Hexagonal TePBr from first principles

TePBr was derived from WPBr (P-6m2; itself made from WS2 by substitution) by replacing W by Te.

How was it computed?
GPAW relaxed the cell in PBE+D3(BJ), with GPAW's PBE PAW data sets, plane waves to 500 eV, Gaussian smearing of 0.1 eV, D3(BJ) dispersion.

Computing times, on virtual CPUs of a shared server
Method | k-points | One run
PBE+D3(BJ) (GPAW) | 13×13×3 | 73 s on 2 CPUs
r2SCAN+rVV10 (VASP) | 13×13×3 | not given
One run is the wall time to compute the 6-atom cell from scratch, at fixed geometry with those k-points, plus any analysis of its bands, orbitals and charges, which differs between methods.

A machine-learned potential finds that this structure, once disturbed, distorts and gains at least 337 meV per atom. The density of states is a broadened average over interpolated bands, and can be 20% or more from the value at the Fermi level itself. The formation energy's elemental references include the Br2 molecule and orthorhombic P.

Where are the atoms?
The crystal is hexagonal (P-6m2). Its primitive cell in POSCAR format:
TePBr
1.0
3.5384 0 0
-1.7692 3.0643 0
0 0 13.0682
P Br Te
2 2 2
Direct
0.3333 0.6667 0.859
0.3333 0.6667 0.141
0 0 0.2879
0 0 0.7121
0 0 0
0.3333 0.6667 0.5

What does the calculation predict?
Formation energy (eV/atom): PBE+D3(BJ) gives 0.312
Volume per atom (Å³): PBE+D3(BJ) gives 23.62
Density of states at E_F (states/eV per atom): PBE+D3(BJ) gives 0.60

It has no band gap in PBE+D3(BJ), and the states at the Fermi level are mainly P p, Te p and Br p.

What is known of its stability?
In PBE+D3(BJ) it is unstable against its elements.